Computed properties of Zn2Sn2As3Sb (C2)

The starting structure is a calculated one from the Open Quantum Materials Database.

r2SCAN: meta-GGA DFT (our DFT code), gave the structure
HSE06: hybrid DFT (VASP), relaxed for itself
PBEsol: plane-wave DFT (our DFT code), relaxed for itself

Computing times, on virtual CPUs of a shared AMD EPYC server
Method | k-points | One run
r2SCAN (our DFT code) | 5×5×5 | 94 s on 1 CPU
PBEsol (our DFT code) | 5×5×5 | 72 s on 1 CPU
mBJ (VASP) | 5×5×5 | not given
HISS (our DFT code) | 3×3×3 | 1.9 min on 1 CPU
HSE06 (VASP) | 3×3×3 | not given
One run is the wall time to compute the 8-atom cell from scratch, at fixed geometry with those k-points, plus any analysis of its bands, orbitals and charges, which differs between methods. Semilocal runs correct the energies, forces and stresses of HISS (our DFT code) and HSE06 (VASP) for a coarse k-mesh, and a single run's time leaves them out.

Spin-orbit coupling is left out of the properties listed below, though the crystal holds Sb. The HSE06 k-mesh is coarse, which can put its gap about 0.05 eV off.

The crystal is monoclinic (C2). Its primitive cell in extended XYZ format, in Å:
8
Lattice="-2.9877 -6.6912 -0.0073 2.9877 -6.6912 -0.0073 0 2.6583 5.3577" pbc="T T T"
Zn -0.001 0.55 4.644
Zn -0.001 -11.274 0.7
As -1.723 -5.362 2.672
As 1.416 -7.986 4.116
As 1.416 -2.738 1.227
Sn -0.143 -7.371 2.066
Sn -0.143 -3.353 3.277
Sb 1.596 -6.691 -0.007

Zn has 3 As at 2.46 to 2.48 and 1 Sb at 2.62 Å; Sn has 3 As at 2.63 to 2.65 and 1 Sb at 2.79 Å.

Property | Method and value
Band gap (eV) | r2SCAN gives 0.12, HSE06 gives 0.48, PBEsol gives 0.00
Formation energy (eV/atom) | r2SCAN gives −0.210, HSE06 gives −0.221, PBEsol gives −0.105
Volume per atom (Å³) | r2SCAN gives 26.76, HSE06 gives 26.91, PBEsol gives 26.43
Bulk modulus (GPa) | PBEsol gives 57
Harmonic-mean electron mass (m_e) | HSE06 gives 0.034
Harmonic-mean hole mass (m_e) | HSE06 gives 0.07

The r2SCAN gap is so narrow that the bands may be crossed or inverted. The hybrid HISS in our DFT code disagrees on the band gap, giving 0.87 eV.

At 0 K, r2SCAN finds no imaginary vibration at the zone centre.